Tetragonal CsRbHgGeSe4 from first principles

This crystal was derived from Rb2HgGeSe4 (I-4) by replacing 50% of the Rb by Cs in an ordered pattern.

How was it computed?
We optimised the atoms and lattice with plane-wave r2SCAN in our DFT code, keeping the symmetry. We then ran the hybrid HSE06 (our DFT code) on the result. For comparison we relaxed it with PBEsol (our DFT code).

Computing times, on virtual CPUs of a shared AMD EPYC server
Method | k-points | One run
r2SCAN (our DFT code) | 5×5×5 | 94 s on 1 CPU
PBEsol (our DFT code) | 5×5×5 | 66 s on 1 CPU
r2SCAN+D3(BJ) (our DFT code) | 5×5×5 | 41 s on 1 CPU
HLE17 (VASP) | 5×5×5 | not given
HSE06 (our DFT code) | 3×3×3 | 39 s on 2 CPUs
B3LYP (our DFT code) | 3×3×3 | 42 s on 2 CPUs
One run is the wall time to compute the 8-atom cell from scratch, at fixed geometry with those k-points, plus any analysis of its bands, orbitals and charges, which differs between methods.

Spin-orbit coupling is left out of the properties listed below, though the crystal holds Hg.

What does the calculation predict?
Band gap (eV): r2SCAN gives 1.44, HSE06 gives 1.89, PBEsol gives 1.06
Formation energy (eV/atom): r2SCAN gives −0.821, PBEsol gives −0.685
Volume per atom (Å³): r2SCAN gives 33.82, PBEsol gives 32.72
Harmonic-mean electron mass (m_e): r2SCAN gives 0.364, PBEsol gives 0.289
Harmonic-mean hole mass (m_e): r2SCAN gives 0.96, PBEsol gives 0.73
Long-wavelength refractive index: r2SCAN gives 2.38

In r2SCAN the gap is direct; the valence edge is mainly Se p. HLE17 in the program VASP disagrees on the harmonic-mean hole mass, giving 1.49 m_e.

What is known of its stability?
At 0 K, r2SCAN finds a vibration that is very soft or unstable, though local-orbital LDA in the program CP2K finds no imaginary vibration at the zone centre.

Where are the atoms?
data_CsRbHgGeSe4
_symmetry_space_group_name_H-M 'I-4'
_symmetry_Int_Tables_number 82
_cell_length_a 7.97
_cell_length_b 7.97
_cell_length_c 8.519
_cell_angle_alpha 90
_cell_angle_beta 90
_cell_angle_gamma 90
loop_
_atom_site_label
_atom_site_fract_x
_atom_site_fract_y
_atom_site_fract_z
Ge1 0 0.5 0.25
Se1 0.2174 0.3601 0.1107
Cs1 0 0 0
Rb1 0.5 0 0.25
Hg1 0 0 0.5

Hg has 4 Se at 2.68 Å; Ge has 4 Se at 2.38 Å.